Tetragonal TaNb4CN4 from first principles

The starting structure is that of NbN (Fm-3m), with 1/5 of the Nb replaced by Ta and 1/5 of the N replaced by C in one ordered arrangement.

Our DFT code relaxed the cell in r2SCAN, with our DFT code's soft PAW datasets, plane waves to 500 eV, Gaussian smearing of 0.1 eV. That geometry also served for the hybrid HSEsol (our DFT code). A copy was also relaxed with PBEsol (our DFT code) and the machine-learned potential SevenNet-l3i5.

Computing times, on virtual CPUs of a shared AMD EPYC server
Method | k-points | One run
r2SCAN (our DFT code) | 10×10×10 | 1.8 min on 1 CPU
r2SCAN (VASP) | 10×10×10 | not given
PBEsol (our DFT code) | 10×10×10 | 49 s on 1 CPU
r2SCAN+SOC (our DFT code) | 10×10×10 | 2.2 min on 2 CPUs
HSE06 (our DFT code) | 10×10×10 | 42 s on 16 CPUs
HSEsol (our DFT code) | 10×10×10 | 42 s on 16 CPUs
SevenNet-l3i5 | n/a | under 1 s on 1 CPU
PBEsol+DMFT (w2dynamics) | 12×12×12 | not given
One run is the wall time to compute the 10-atom cell from scratch, at fixed geometry with those k-points, plus any analysis of its bands, orbitals and charges, which differs between methods. DMFT's k-points and times are for primitive cells, which can have fewer atoms, and one run covers its bands and all the iterations of its loop.

The formation energy's elemental references include diamond-cubic C. HSEsol tends to make a metal's bands too wide and its moments too large, so a GGA is often nearer to measurement. HSEsol is HSE06's screened hybrid on PBEsol in place of PBE. The density of states is a broadened average over interpolated bands, and can be 20% or more from the value at the Fermi level itself.

Property | r2SCAN | PBEsol | SevenNet-l3i5 | HSEsol
Formation energy (eV/atom) | −1.038 | −1.058 | −0.863 | n/a
Volume per atom (Å³) | 10.86 | 10.64 | 11.09 | n/a
Bulk modulus (GPa) | n/a | 326 | 283 | n/a
Density of states at E_F (states/eV per atom) | 0.39 | 0.42 | n/a | 0.32
Shear modulus (GPa) | n/a | 158 | 97 | n/a
Debye temperature from elasticity (K) | n/a | 611 | 485 | n/a
Highest phonon at Γ (cm⁻¹) | n/a | 698 | 593 | n/a

It has no band gap in r2SCAN, and the states at the Fermi level are mainly Nb d. It has none in HSE06 or HSEsol either. Dynamical mean-field theory (PBEsol+DMFT in w2dynamics; U = 3.1 eV and J = 0.48 eV on Nb d; a static U of 6 eV on N p) describes the paramagnet at 600 K. Such results depend on U and J, and some true Mott insulators stay metals. The paramagnet is a Fermi liquid. It has a mass enhancement of 1.1 and no large unscreened d moment.

At 0 K, PBEsol finds no imaginary vibration at the zone centre, though SevenNet-l3i5 finds a vibration that is very soft or unstable.

The crystal is tetragonal (I4mm). Its primitive cell in extended XYZ format, in Å:
10
Lattice="0 -3.1136 0 -3.1136 0 0 1.5568 -1.5568 -11.2012" pbc="T T T"
C -1.557 -1.557 -6.738
N -1.557 -1.557 -11.092
N 0 -3.114 -8.998
N 0 -3.114 -4.402
N -1.557 -1.557 -2.367
Nb -1.557 -1.557 -8.836
Nb 0 -3.114 -6.721
Nb -1.557 -1.557 -4.637
Nb -1.557 -1.557 -0.121
Ta 0 -3.114 -2.094